Computed properties of Ag3CuIn (Pnma)

The starting structure is a calculated one from the Alexandria database (agm005845365).

How was it computed?
The geometry is from r2SCAN (our DFT code, 500 eV cutoff) under symmetry constraints. Values from PBEsol (our DFT code) and the machine-learned potential PET-OMAD-S follow a separate relaxation.

Computing times, on virtual CPUs of a shared AMD EPYC server
Method | k-points | One run
r2SCAN (our DFT code) | 4×10×2 | 1.9 min on 2 CPUs
r2SCAN (GPAW) | 4×10×2 | not given
PBEsol (our DFT code) | 4×10×2 | 91 s on 2 CPUs
r2SCAN+D3(BJ)-ATM (our DFT code) | 4×10×2 | 52 s on 2 CPUs
HSE06 (our DFT code) | 4×10×2 | 53 s on 12 CPUs
HSE12 (our DFT code) | 4×10×2 | 70 s on 12 CPUs
PET-OMAD-S | n/a | under 1 s on 1 CPU
One run is the wall time to compute the 20-atom cell from scratch, at fixed geometry with those k-points, plus any analysis of its bands, orbitals and charges, which differs between methods.

The density of states is a broadened average over interpolated bands, and can be 20% or more from the value at the Fermi level itself.

Where are the atoms?
The crystal is orthorhombic (Pnma). Its primitive cell in POSCAR format:
Ag3CuIn
1.0
6.8412 0 0
0 3.1194 0
0 0 15.9552
Cu Ag In
4 12 4
Direct
0.6065 0.25 0.5382
0.3935 0.75 0.4618
0.8935 0.75 0.0382
0.1065 0.25 0.9618
0.5901 0.25 0.3553
0.4099 0.75 0.6447
0.9099 0.75 0.8553
0.0901 0.25 0.1447
0.6261 0.25 0.7652
0.3739 0.75 0.2348
0.8739 0.75 0.2652
0.1261 0.25 0.7348
0.6443 0.25 0.9524
0.3557 0.75 0.0476
0.8557 0.75 0.4524
0.1443 0.25 0.5476
0.6559 0.25 0.1391
0.3441 0.75 0.8609
0.8441 0.75 0.6391
0.1559 0.25 0.3609

What does the calculation predict?
Property | Method and value
Formation energy (eV/atom) | r2SCAN gives 0.008, PBEsol gives −0.004, PET-OMAD-S gives 0.012
Volume per atom (Å³) | r2SCAN gives 17.02, PBEsol gives 16.52, PET-OMAD-S gives 16.50
Bulk modulus (GPa) | PBEsol gives 111, PET-OMAD-S gives 102
Density of states within 0.4 eV of E_F (states/eV per atom) | r2SCAN gives 0.26, PBEsol gives 0.27

It has no band gap in r2SCAN. It has none in HSE06 or HSE12 either.

What is known of its stability?
At 0 K, PBEsol finds no imaginary vibration at the zone centre.